Hexagonal AuSbO2 from first principles

AuSbO2 was modelled from CuBiO2 (P63/mmc) by replacing Cu by Au, then replacing Bi by Sb.

How was it computed?
r2SCAN: meta-GGA DFT (VASP), gave the structure
PBEsol: plane-wave DFT (VASP), relaxed for itself
MACE-MPA-0: machine-learned potential, relaxed for itself
optPBE-vdW: plane-wave DFT (VASP), relaxed for itself

Computing times, on virtual CPUs of a shared Intel Xeon server
Method | k-points | One run
r2SCAN (VASP) | 12×12×3 | not given
r2SCAN (GPAW) | 12×12×3 | 2.5 min on 8 CPUs
PBEsol (VASP) | 12×12×3 | not given
optPBE-vdW (VASP) | 12×12×3 | not given
LAK (VASP) | 12×12×3 | not given
HSE06 (VASP) | 12×12×4 | not given
MACE-MPA-0 | n/a | under 1 s on 1 CPU
One run is the wall time to compute the 8-atom cell from scratch, at fixed geometry with those k-points, plus any analysis of its bands, orbitals and charges, which differs between methods. HSE06 (VASP) takes its exact exchange from every second k-point along each axis.

A machine-learned potential finds that this structure, once disturbed, distorts and gains at least 144 meV per atom. optPBE-vdW is a nonlocal van der Waals functional whose exchange was fitted to molecular dimers. The density of states is a broadened average over interpolated bands, and can be 20% or more from the value at the Fermi level itself.

Where are the atoms?
The crystal is hexagonal, P63/mmc (No. 194), with a = 3.614 Å, c = 12.180 Å. Its sites are O 4f (1/3, 2/3, 0.0838); Au 2c (1/3, 2/3, 1/4); Sb 2a (0, 0, 0).

What does the calculation predict?
Property | r2SCAN | PBEsol | MACE-MPA-0 | optPBE-vdW
Formation energy (eV/atom) | −0.626 | −0.631 | −0.740 | −0.758
Volume per atom (Å³) | 17.22 | 17.01 | 17.69 | 17.88
Bulk modulus (GPa) | n/a | n/a | 74 | n/a
Density of states at E_F (states/eV per atom) | 0.07 | 0.11 | n/a | 0.07
Highest phonon at Γ (cm⁻¹) | n/a | 605 | 486 | 580

It has no band gap in r2SCAN, and the states at the Fermi level are mainly O p and Sb s. In GPAW, r2SCAN gives a formation energy of −0.538 eV/atom.

What is known of its stability?
At 0 K, PBEsol finds it unstable, with imaginary vibration at the zone centre (down to 106i cm⁻¹).